Relaxed structures: Ta2W2SSe7

One point defect at a time was put into Ta2W2SSe7: Se vacancy (site 7 of 7); Cu interstitial. The perfect cell has 24 atoms. Its lattice was held, and the atoms relaxed.

Ta2W2SSe7 (Pm), relaxed in r2SCAN+rVV10:
{"group": "Pm", "cell": {"a": 5.829, "b": 3.364, "c": 12.903, "beta": 90.3}, "sites": [["S", "1b", 0.676, 0.5, 0.8699], ["Se", "1a", 0.1636, 0, 0.6263], ["Se", "1a", 0.1648, 0, 0.8818], ["Se", "1a", 0.8313, 0, 0.1171], ["Se", "1a", 0.8347, 0, 0.3802], ["Se", "1b", 0.3267, 0.5, 0.1224], ["Se", "1b", 0.3293, 0.5, 0.3753], ["Se", "1b", 0.6722, 0.5, 0.6221], ["Ta", "1b", 0.3438, 0.5, 0.7543], ["Ta", "1b", 0.6734, 0.5, 0.2488], ["W", "1a", 0.1556, 0, 0.2487], ["W", "1a", 0.8285, 0, 0.7532]]}

Ta2W2SSe7 (Pm), relaxed in rVV10:
{"group": "Pm", "cell": {"a": 5.908, "b": 3.41, "c": 12.976, "beta": 90.29}, "sites": [["S", "1b", 0.6761, 0.5, 0.8709], ["Se", "1a", 0.1641, 0, 0.6246], ["Se", "1a", 0.1653, 0, 0.8838], ["Se", "1a", 0.831, 0, 0.1155], ["Se", "1a", 0.8344, 0, 0.3817], ["Se", "1b", 0.3265, 0.5, 0.1204], ["Se", "1b", 0.3292, 0.5, 0.3773], ["Se", "1b", 0.6722, 0.5, 0.6204], ["Ta", "1b", 0.3436, 0.5, 0.7545], ["Ta", "1b", 0.6721, 0.5, 0.2488], ["W", "1a", 0.1565, 0, 0.2487], ["W", "1a", 0.829, 0, 0.7534]]}

A neutral Se vacancy (site 7 of 7) in Ta2W2SSe7 (Pm), 24-atom cell, relaxed in r2SCAN+rVV10:
23
Lattice="0 -6.728 0 5.829 -3.364 0.0156 0.0336 3.364 12.9034" pbc="T T T"
Se 1.009 -5.01 1.504
Se 3.94 -3.364 1.516
Se 1.009 -1.718 1.504
Ta 1.762 -6.728 3.241
Ta 2.027 -3.364 3.248
W 5.011 -8.625 3.265
W 5.011 -4.831 3.265
Se 3.957 -6.728 4.427
Se 1.005 -5.04 4.984
Se 3.937 -3.364 4.999
Se 1.005 -1.688 4.984
Se 4.868 -5.049 8.092
Se 1.91 -3.364 8.056
Se 4.868 -1.679 8.092
Se 1.915 0 8.055
Ta 3.852 -3.364 9.749
W 0.978 -1.679 9.727
W 0.978 1.679 9.727
Ta 3.854 0 9.757
S 1.894 -3.364 11.219
S 1.896 0 11.225
Se 4.869 -5.044 11.412
Se 4.869 -1.684 11.412

A neutral Se vacancy (site 7 of 7) in Ta2W2SSe7 (Pm), 24-atom cell, relaxed in rVV10:
23
Lattice="0 -6.8206 0 5.9082 -3.4103 0.0153 0.0332 3.4103 12.9755" pbc="T T T"
Se 1.034 -5.085 1.477
Se 4.007 -3.41 1.523
Se 1.034 -1.735 1.477
Ta 1.818 -6.821 3.248
Ta 2.031 -3.41 3.25
W 5.084 -8.686 3.266
W 5.084 -4.956 3.266
Se 4.006 -6.821 4.589
Se 1.018 -5.11 5.019
Se 3.998 -3.41 4.999
Se 1.018 -1.71 5.019
Se 4.927 -5.119 8.117
Se 1.932 -3.41 8.077
Se 4.927 -1.702 8.117
Se 1.938 0 8.076
Ta 3.897 -3.41 9.807
W 0.988 -1.703 9.782
Ta 3.897 0 9.814
W 0.988 1.703 9.782
S 1.914 -3.41 11.299
S 1.915 0 11.303
Se 4.929 -5.112 11.502
Se 4.929 -1.708 11.502

A neutral Cu interstitial in Ta2W2SSe7 (Pm), 24-atom cell, relaxed in r2SCAN+rVV10:
25
Lattice="0 -6.728 0 5.829 -3.364 0.0156 0.0336 3.364 12.9034" pbc="T T T"
Cu 1.925 -3.364 0.285
Se 3.905 -6.728 1.497
Se 0.926 -5.115 1.506
Se 3.968 -3.364 1.532
Se 0.926 -1.613 1.506
W 4.839 -8.363 3.187
Ta 1.991 -6.728 3.198
W 4.839 -5.093 3.187
Ta 1.93 -3.364 3.162
Se 0.946 -5.041 4.833
Se 3.9 -3.364 4.811
Se 0.946 -1.687 4.833
Se 3.909 -6.728 4.881
Se 4.912 -5.037 7.946
Se 1.96 -3.364 7.912
Se 4.912 -1.691 7.946
Se 1.953 0 7.972
Ta 3.893 -3.364 9.621
W 0.998 -1.736 9.599
Ta 3.959 0 9.607
W 0.998 1.736 9.599
S 1.945 0 11.029
S 1.945 -3.364 11.118
Se 4.907 -5.043 11.297
Se 4.907 -1.685 11.297

A neutral Cu interstitial in Ta2W2SSe7 (Pm), 24-atom cell, relaxed in rVV10:
25
Lattice="0 -6.8206 0 5.9082 -3.4103 0.0153 0.0332 3.4103 12.9755" pbc="T T T"
Cu 1.949 -3.41 0.277
Se 3.958 -6.821 1.487
Se 0.934 -5.197 1.506
Se 4.034 -3.41 1.53
Se 0.934 -1.624 1.506
W 4.901 -8.469 3.219
Ta 2.029 -6.821 3.232
W 4.901 -5.172 3.219
Ta 1.959 -3.41 3.185
Se 0.963 -5.109 4.892
Se 3.952 -3.41 4.87
Se 0.963 -1.711 4.892
Se 3.963 -6.821 4.955
Se 1.987 -3.41 7.918
Se 4.975 -5.103 7.959
Se 4.975 -1.717 7.959
Se 1.977 0 7.985
W 1.008 -1.77 9.642
Ta 4.017 0 9.65
W 1.008 1.77 9.642
Ta 3.938 -3.41 9.67
S 1.97 0 11.075
S 1.97 -3.41 11.19
Se 4.971 -5.113 11.376
Se 4.971 -1.708 11.376
